Computed properties of PtPdRu6Si4 (Pm)

This crystal was modelled from PtPdNi6Si4 (Pm; itself made from Ni2Si by substitution) by replacing Ni by Ru.

We optimised the atoms and lattice with plane-wave r2SCAN in our DFT code, keeping the symmetry. We then ran the hybrid HSE06 (our DFT code) on the result. For comparison we relaxed it with the machine-learned potential PET-OMat-S.

Computing times, on virtual CPUs of a shared AMD EPYC server
Method | k-points | One run
r2SCAN (our DFT code) | 6×8×4 | 2.7 min on 1 CPU
r2SCAN (VASP) | 6×8×4 | not given
r2SCAN+rVV10 (our DFT code) | 6×8×4 | 2.1 min on 1 CPU
HSE06 (our DFT code) | 6×8×4 | 3.1 min on 6 CPUs
PET-OMat-S | n/a | under 1 s on 1 CPU
One run is the wall time to compute the 12-atom cell from scratch, at fixed geometry with those k-points, plus any analysis of its bands, orbitals and charges, which differs between methods.

HSE06 tends to make a metal's bands too wide and its moments too large, so a GGA is often nearer to measurement. The density of states is a broadened average over interpolated bands, and can be 20% or more from the value at the Fermi level itself.

The crystal is monoclinic (Pm). Its primitive cell in extended XYZ format, in Å:
12
Lattice="5.4663 0 0.0147 0 3.9924 0 0.0238 0 7.3388" pbc="T T T"
Si 1.479 1.996 2.533
Si 3.98 0 1.014
Si 1.221 0 6.302
Si 4.34 1.996 4.827
Ru 0.838 0 1.356
Ru 4.566 1.996 2.35
Ru 2.647 1.996 0.387
Ru 5.399 1.996 7.029
Ru 3.613 0 6.04
Ru 0.092 0 4.043
Pd 2.88 0 3.275
Pt 1.885 1.996 4.964

Property | r2SCAN | HSE06 | PET-OMat-S
Formation energy (eV/atom) | −0.444 | n/a | −0.430
Volume per atom (Å³) | 13.35 | n/a | 13.53
Density of states within 0.4 eV of E_F (states/eV per atom) | 0.69 | 0.46 | n/a

It has no band gap in r2SCAN, and the states at the Fermi level are mainly Ru d. It has none in HSE06 either.